Relaxed structures: Sn2Ge2SeTe3

A uniaxial stress strained Sn2Ge2SeTe3 along [100]. Positive strain is tensile. Indices refer to the conventional cell of the ordered crystal (Pm). The atoms and the rest of the lattice relaxed, so that the only stress is the imposed one.

Sn2Ge2SeTe3 (Pm), relaxed in rev-vdW-DF2 (VASP):
{"group": "Pm", "cell": {"a": 4.57, "b": 4.256, "c": 11.916, "beta": 90.37}, "sites": [["Ge", "1b", 0.0793, 0.5, 0.8602], ["Ge", "1b", 0.404, 0.5, 0.3831], ["Se", "1b", 0.0224, 0.5, 0.6481], ["Sn", "1a", 0.6223, 0, 0.6131], ["Sn", "1a", 0.9139, 0, 0.1093], ["Te", "1a", 0.4888, 0, 0.8649], ["Te", "1a", 0.9993, 0, 0.3669], ["Te", "1b", 0.47, 0.5, 0.1544]]}

Sn2Ge2SeTe3 (Pm), -0.75% uniaxial strain along [100], relaxed in rev-vdW-DF2 (VASP):
{"group": "Pm", "cell": {"a": 4.536, "b": 4.27, "c": 11.933, "beta": 90.3}, "sites": [["Ge", "1b", 0.0777, 0.5, 0.8596], ["Ge", "1b", 0.405, 0.5, 0.3824], ["Se", "1b", 0.0237, 0.5, 0.6479], ["Sn", "1a", 0.6209, 0, 0.6137], ["Sn", "1a", 0.9162, 0, 0.1096], ["Te", "1a", 0.49, 0, 0.8655], ["Te", "1a", 0.9973, 0, 0.3673], ["Te", "1b", 0.469, 0.5, 0.154]]}

Sn2Ge2SeTe3 (Pm), -1.5% uniaxial strain along [100], relaxed in rev-vdW-DF2 (VASP):
{"group": "Pm", "cell": {"a": 4.501, "b": 4.284, "c": 11.953, "beta": 90.23}, "sites": [["Ge", "1b", 0.076, 0.5, 0.8589], ["Ge", "1b", 0.406, 0.5, 0.3816], ["Se", "1b", 0.0249, 0.5, 0.6476], ["Sn", "1a", 0.6193, 0, 0.6143], ["Sn", "1a", 0.919, 0, 0.11], ["Te", "1a", 0.4911, 0, 0.8661], ["Te", "1a", 0.9952, 0, 0.3678], ["Te", "1b", 0.4684, 0.5, 0.1537]]}

Sn2Ge2SeTe3 (Pm), -2.25% uniaxial strain along [100], relaxed in rev-vdW-DF2 (VASP):
{"group": "Pm", "cell": {"a": 4.467, "b": 4.299, "c": 11.974, "beta": 90.12}, "sites": [["Ge", "1b", 0.0743, 0.5, 0.8582], ["Ge", "1b", 0.4064, 0.5, 0.3808], ["Se", "1b", 0.0259, 0.5, 0.6472], ["Sn", "1a", 0.6171, 0, 0.6151], ["Sn", "1a", 0.9229, 0, 0.1104], ["Te", "1a", 0.4923, 0, 0.8667], ["Te", "1a", 0.9927, 0, 0.3683], ["Te", "1b", 0.4684, 0.5, 0.1533]]}

Sn2Ge2SeTe3 (Pm), -2.25% uniaxial strain along [100], other dimensions held, relaxed in rev-vdW-DF2 (VASP):
{"group": "Pm", "cell": {"a": 4.467, "b": 4.257, "c": 11.914, "beta": 90.35}, "sites": [["Ge", "1b", 0.073, 0.5, 0.8598], ["Ge", "1b", 0.4079, 0.5, 0.3834], ["Se", "1b", 0.0252, 0.5, 0.6479], ["Sn", "1a", 0.6158, 0, 0.6126], ["Sn", "1a", 0.9229, 0, 0.1073], ["Te", "1a", 0.4919, 0, 0.8664], ["Te", "1a", 0.9941, 0, 0.3679], ["Te", "1b", 0.4692, 0.5, 0.1548]]}
